Ni2CuAl3 (P-3m1)

Ni2CuAl3 was derived from Pd2CuAl3 (P-3m1) by replacing Pd by Ni.

We optimised the atoms and lattice with plane-wave PBEsol in our DFT code, keeping the symmetry. For comparison we relaxed it with the hybrid HSE06 (our DFT code), the machine-learned potential MACE-MPA-0 and r2SCAN (our DFT code).

Computing times, on virtual CPUs of a shared AMD EPYC server
Method | k-points | One run
PBEsol (our DFT code) | 11×11×7 | 25 s on 1 CPU
r2SCAN (our DFT code) | 11×11×7 | 27 s on 1 CPU
TM (VASP) | 11×11×7 | not given
HSE06 (our DFT code) | 9×9×6 | 49 s on 4 CPUs
RPA@r2SCAN (VASP) | n/a | not given
MACE-MPA-0 | n/a | under 1 s on 1 CPU
PBEsol+DMFT (w2dynamics) | 14×14×10 | not given
One run is the wall time to compute the 6-atom cell from scratch, at fixed geometry with those k-points, plus any analysis of its bands, orbitals and charges, which differs between methods. The RPA's time for a cell covers about twenty starts of its program, on the primitive cell and several k-meshes, which count as one run. DMFT's k-points and times are for primitive cells, which can have fewer atoms, and one run covers its bands and all the iterations of its loop.

The properties listed below are for a state with no moment on Ni. HSE06 tends to make a metal's bands too wide and its moments too large, so a GGA is often nearer to measurement. The density of states is a broadened average over interpolated bands, and can be 20% or more from the value at the Fermi level itself.

The crystal is trigonal, P-3m1 (No. 164), with a = 4.082 Å, c = 5.011 Å. Its sites are Al 1b (0, 0, 1/2), 2d (2/3, 1/3, 0.172); Cu 1a (0, 0, 0); Ni 2d (1/3, 2/3, 0.336).

Property | PBEsol | HSE06 | MACE-MPA-0 | r2SCAN
Formation energy (eV/atom) | −0.537 | −0.575 | −0.513 | −0.546
Volume per atom (Å³) | 12.05 | 12.17 | 12.28 | 12.07
Bulk modulus (GPa) | 161 | 155 | 158 | 164
Density of states at E_F (states/eV per atom) | 0.26 | 0.19 | n/a | 0.25
Shear modulus (GPa) | 75 | 78 | 57 | 82
Debye temperature from elasticity (K) | 513 | 524 | 451 | 536
Highest phonon at Γ (cm⁻¹) | 339 | 337 | 323 | 345

It has no band gap in PBEsol, and the states at the Fermi level are mainly Ni d and Al p. It has none in HSE06 either. Dynamical mean-field theory (PBEsol+DMFT in w2dynamics; U = 8.5 eV and J = 0.93 eV on Ni d) describes the paramagnet at 600 K. Such results depend on U and J. The paramagnet is a Fermi liquid. It has a mass enhancement of 1.1 and no large unscreened d moment.

At 0 K, PBEsol finds no imaginary vibration at the zone centre. The RPA's numerical error is about 5 meV per atom in a crystal with a clear gap and 15 in one without, or at times three times that, so it doesn't resolve smaller differences. Its formation energies count from magnetic elements whose own energies can be 0.1 to 0.2 eV per atom off. In RPA@r2SCAN (VASP), at the PBEsol geometry and so with some strain energy, this crystal's formation energy from the elements is −0.491 eV/atom.